Monoclinic InGaNSb from first principles

InGaNSb was modelled from InAlPSb (P21/m; itself made from InSb by substitution) by replacing Al by Ga, then replacing P by N.

Method
Structure relaxed by PBEsol in our DFT code.

Computing times, on virtual CPUs of a shared AMD EPYC server
Method | k-points | One run
PBEsol (our DFT code) | 9×7×4 | 58 s on 1 CPU
TM (VASP) | 9×7×4 | not given
HSE06 (VASP) | 10×8×4 | not given
One run is the wall time to compute the 8-atom cell from scratch, at fixed geometry with those k-points, plus any analysis of its bands, orbitals and charges, which differs between methods. HSE06 (VASP) takes its exact exchange from every second k-point along each axis.

An atom moved by 2.5 Å as the cell relaxed, so its bonds may not be those that it was built with. The cell's proportions changed by 59% as it relaxed. A machine-learned potential finds that this structure, once disturbed, distorts and gains at least 148 meV per atom. The density of states is a broadened average over interpolated bands, and can be 20% or more from the value at the Fermi level itself.

Structure
data_InGaNSb
_symmetry_space_group_name_H-M 'P21/m'
_symmetry_Int_Tables_number 11
_cell_length_a 3.276
_cell_length_b 5.212
_cell_length_c 8.998
_cell_angle_alpha 90
_cell_angle_beta 100.14
_cell_angle_gamma 90
loop_
_atom_site_label
_atom_site_fract_x
_atom_site_fract_y
_atom_site_fract_z
Ga1 0.1888 0.25 0.4551
N1 0.2613 0.75 0.4358
In1 0.2484 0.75 0.1907
Sb1 0.7931 0.25 0.1622

Properties
Formation energy (eV/atom): PBEsol gives 0.070
Volume per atom (Å³): PBEsol gives 18.90
Density of states at E_F (states/eV per atom): PBEsol gives 0.26
Highest phonon at Γ (cm⁻¹): PBEsol gives 662

It has no band gap in PBEsol. It has none in HSE06 either. r2SCAN in our DFT code has no result, as its relaxation didn't settle in 14 steps. The hybrid HSE06 in our DFT code has no result, as it relaxes the crystal to another structure.

Stability
At 0 K, PBEsol finds it unstable, with imaginary vibration at the zone centre (down to 298i cm⁻¹). In PBEsol it is unstable against its elements.